Relaxed structures: HfSe2

In HfSe2, every Se atom was replaced by S or Te. Each began in the structure of HfSe2, and the atoms and the lattice relaxed within its symmetry.

HfS2 (P-3m1), relaxed in PBE+D3(BJ) (VASP):
{"group": "P-3m1", "cell": {"a": 3.598, "c": 5.755}, "sites": [["Hf", "1a", 0, 0, 0], ["S", "2d", "1/3", "2/3", 0.2526]]}

HfS2 (P-3m1), held on the lattice of HfSe2, relaxed in PBE+D3(BJ) (VASP):
{"group": "P-3m1", "cell": {"a": 3.714, "c": 6.079}, "sites": [["Hf", "1a", 0, 0, 0], ["S", "2d", "1/3", "2/3", 0.2318]]}

HfS2 (P-3m1), held on the lattice of HfSe2, relaxed in LDA (GPAW):
{"group": "P-3m1", "cell": {"a": 3.663, "c": 5.977}, "sites": [["Hf", "1a", 0, 0, 0], ["S", "2d", "1/3", "2/3", 0.2343]]}

HfS2 (P-3m1), held on the lattice of HfSe2, relaxed in r2SCAN+rVV10 (VASP):
{"group": "P-3m1", "cell": {"a": 3.749, "c": 6.21}, "sites": [["Hf", "1a", 0, 0, 0], ["S", "2d", "1/3", "2/3", 0.223]]}
